Relaxed structures: KBaBO3

In KBaBO3, a fraction x of the B atoms was replaced by Ga. Every composition used one cell of 12 atoms with 2 of these sites, and the atoms and the lattice relaxed.

KBaBO3 (C2/m), relaxed in HSE06:
{"group": "C2/m", "cell": {"a": 9.833, "b": 5.841, "c": 6.639, "beta": 102.0}, "sites": [["B", "4i", 0.1649, 0.5, 0.2509], ["Ba", "4i", 0.171, 0.5, 0.7326], ["K", "2a", 0, 0, 0], ["K", "2c", 0, 0, 0.5], ["O", "4i", 0.225, 0, 0.8485], ["O", "8j", 0.1097, 0.2977, 0.3052]]}

K2Ba2GaBO6 (Cm), unstable to distortion according to a learned potential, relaxed in PBEsol:
{"group": "Cm", "cell": {"a": 10.072, "b": 6.075, "c": 6.752, "beta": 105.11}, "sites": [["B", "2a", 0.1631, 0.5, 0.2474], ["Ba", "2a", 0.1769, 0.5, 0.7138], ["Ba", "2a", 0.323, 0, 0.2799], ["Ga", "2a", 0.3426, 0, 0.7703], ["K", "2a", 0.0015, 0, 0.4757], ["K", "2a", 0.4937, 0.5, 0.0067], ["O", "2a", 0.2099, 0, 0.8944], ["O", "2a", 0.2643, 0.5, 0.1418], ["O", "4b", 0.112, 0.3039, 0.3084], ["O", "4b", 0.4005, 0.2427, 0.6766]]}

K2Ba2GaBO6 (Cm), unstable to distortion according to a learned potential, relaxed in r2SCAN:
{"group": "Cm", "cell": {"a": 10.117, "b": 6.113, "c": 6.805, "beta": 105.09}, "sites": [["B", "2a", 0.1622, 0.5, 0.2476], ["Ba", "2a", 0.1754, 0.5, 0.717], ["Ba", "2a", 0.3242, 0, 0.278], ["Ga", "2a", 0.3428, 0, 0.7691], ["K", "2a", 0.0016, 0, 0.4761], ["K", "2a", 0.494, 0.5, 0.0072], ["O", "2a", 0.2101, 0, 0.8902], ["O", "2a", 0.2637, 0.5, 0.1448], ["O", "4b", 0.1108, 0.3055, 0.3063], ["O", "4b", 0.4021, 0.2403, 0.6786]]}

KBaGaO3 (C2/m), unstable to distortion according to a learned potential, relaxed in PBEsol:
{"group": "C2/m", "cell": {"a": 11.016, "b": 6.234, "c": 6.817, "beta": 106.22}, "sites": [["Ba", "4i", 0.1968, 0.5, 0.712], ["Ga", "4i", 0.1676, 0.5, 0.2292], ["K", "2a", 0, 0, 0], ["K", "2c", 0, 0, 0.5], ["O", "4i", 0.2104, 0, 0.8939], ["O", "8j", 0.1178, 0.2588, 0.3238]]}

KBaGaO3 (C2/m), unstable to distortion according to a learned potential, relaxed in r2SCAN:
{"group": "C2/m", "cell": {"a": 10.78, "b": 6.312, "c": 6.905, "beta": 106.61}, "sites": [["Ba", "4i", 0.1898, 0.5, 0.7116], ["Ga", "4i", 0.1632, 0.5, 0.2284], ["K", "2a", 0, 0, 0], ["K", "2c", 0, 0, 0.5], ["O", "4i", 0.2146, 0, 0.8955], ["O", "8j", 0.1121, 0.2637, 0.3222]]}
